Relaxed structures: Mg5LaY2

In Mg5LaY2, a fraction x of the La atoms was replaced by Pr. Every composition used one cell of 16 atoms with 2 of these sites, and the atoms and the lattice relaxed.

Mg5LaY2 (Fmmm), relaxed in PBEsol (VASP):
{"group": "Fmmm", "cell": {"a": 7.451, "b": 7.462, "c": 15.102}, "sites": [["La", "4a", 0, 0, 0], ["Mg", "4b", 0, 0, 0.5], ["Mg", "16j", 0.25, 0.25, 0.1236], ["Y", "8i", 0, 0, 0.26]]}

Mg5LaY2 (Fmmm), relaxed in r2SCAN (VASP):
{"group": "Fmmm", "cell": {"a": 7.533, "b": 7.541, "c": 15.252}, "sites": [["La", "4a", 0, 0, 0], ["Mg", "4b", 0, 0, 0.5], ["Mg", "16j", 0.25, 0.25, 0.1227], ["Y", "8i", 0, 0, 0.2611]]}

Mg5PrY2 (Fmmm), spin-polarized, relaxed in PBEsol (VASP):
{"group": "Fmmm", "cell": {"a": 7.445, "b": 7.447, "c": 14.855}, "sites": [["Mg", "4b", 0, 0, 0.5], ["Mg", "16j", 0.25, 0.25, 0.1221], ["Pr", "4a", 0, 0, 0], ["Y", "8i", 0, 0, 0.2593]]}
